Relaxed structures: EuPt4In

In EuPt4In, one Eu atom in 4 was replaced by Ba or La. All runs used one cell of 24 atoms, in which the atoms and the lattice relaxed.

EuPt4In (F-43m), spin-polarized, relaxed in PBEsol:
{"group": "F-43m", "cell": {"a": 7.579}, "sites": [["Eu", "4a", 0, 0, 0], ["In", "4d", 0.25, 0.25, 0.75], ["Pt", "16e", 0.1245, 0.1245, 0.3755]]}

EuPt4In (F-43m), spin-polarized, relaxed in r2SCAN:
{"group": "F-43m", "cell": {"a": 7.64}, "sites": [["Eu", "4a", 0, 0, 0], ["In", "4d", 0.25, 0.25, 0.75], ["Pt", "16e", 0.1244, 0.1244, 0.3756]]}

EuPt4In (F-43m), spin-polarized, relaxed in HSE06:
{"group": "F-43m", "cell": {"a": 7.645}, "sites": [["Eu", "4a", 0, 0, 0], ["In", "4d", 0.25, 0.25, 0.75], ["Pt", "16e", 0.1244, 0.1244, 0.3756]]}

Ba substituting for Eu in EuPt4In (F-43m), 1 in 4, spin-polarized, relaxed in PBEsol:
{"group": "P-43m", "cell": {"a": 7.617}, "sites": [["Ba", "1a", 0, 0, 0], ["Eu", "3c", 0, 0.5, 0.5], ["In", "4e", 0.2554, 0.2554, 0.7446], ["Pt", "4e", 0.3762, 0.3762, 0.3762], ["Pt", "12i", 0.1271, 0.1271, 0.3801]]}

Ba substituting for Eu in EuPt4In (F-43m), 1 in 4, spin-polarized, relaxed in r2SCAN:
{"group": "P-43m", "cell": {"a": 7.682}, "sites": [["Ba", "1a", 0, 0, 0], ["Eu", "3c", 0, 0.5, 0.5], ["In", "4e", 0.2567, 0.2567, 0.7433], ["Pt", "4e", 0.3763, 0.3763, 0.3763], ["Pt", "12i", 0.1273, 0.1273, 0.3807]]}

Ba substituting for Eu in EuPt4In (F-43m), 1 in 4, spin-polarized, relaxed in HSE06:
{"group": "P-43m", "cell": {"a": 7.681}, "sites": [["Ba", "1a", 0, 0, 0], ["Eu", "3c", 0, 0.5, 0.5], ["In", "4e", 0.256, 0.256, 0.744], ["Pt", "4e", 0.3762, 0.3762, 0.3762], ["Pt", "12i", 0.1265, 0.1265, 0.3794]]}

La substituting for Eu in EuPt4In (F-43m), 1 in 4, spin-polarized, relaxed in PBEsol:
{"group": "P-43m", "cell": {"a": 7.595}, "sites": [["Eu", "3c", 0, 0.5, 0.5], ["In", "4e", 0.2554, 0.2554, 0.7446], ["La", "1a", 0, 0, 0], ["Pt", "4e", 0.3755, 0.3755, 0.3755], ["Pt", "12i", 0.1247, 0.1247, 0.3761]]}

La substituting for Eu in EuPt4In (F-43m), 1 in 4, spin-polarized, relaxed in r2SCAN:
{"group": "P-43m", "cell": {"a": 7.656}, "sites": [["Eu", "3c", 0, 0.5, 0.5], ["In", "4e", 0.2563, 0.2563, 0.7437], ["La", "1a", 0, 0, 0], ["Pt", "4e", 0.3755, 0.3755, 0.3755], ["Pt", "12i", 0.1245, 0.1245, 0.376]]}

La substituting for Eu in EuPt4In (F-43m), 1 in 4, spin-polarized, relaxed in HSE06:
{"group": "P-43m", "cell": {"a": 7.654}, "sites": [["Eu", "3c", 0, 0.5, 0.5], ["In", "4e", 0.256, 0.256, 0.744], ["La", "1a", 0, 0, 0], ["Pt", "4e", 0.3754, 0.3754, 0.3754], ["Pt", "12i", 0.1239, 0.1239, 0.3751]]}
